Relaxed structures: Ti3Sn

In Ti3Sn, every Ti atom was replaced by Ni, Zr or Hf. Each began in the structure of Ti3Sn, and the atoms and the lattice relaxed within its symmetry.

Ti3Sn (Fm-3m), spin-polarized, relaxed in PBEsol:
{"group": "Fm-3m", "cell": {"a": 6.517}, "sites": [["Sn", "4b", 0, 0, 0.5], ["Ti", "4a", 0, 0, 0], ["Ti", "8c", 0.25, 0.25, 0.25]]}

Zr3Sn (Fm-3m), relaxed in PBEsol:
{"group": "Fm-3m", "cell": {"a": 6.991}, "sites": [["Sn", "4b", 0, 0, 0.5], ["Zr", "4a", 0, 0, 0], ["Zr", "8c", 0.25, 0.25, 0.25]]}

Zr3Sn (Fm-3m), held on the lattice of Ti3Sn, relaxed in PBEsol:
{"group": "Fm-3m", "cell": {"a": 6.517}, "sites": [["Sn", "4b", 0, 0, 0.5], ["Zr", "4a", 0, 0, 0], ["Zr", "8c", 0.25, 0.25, 0.25]]}
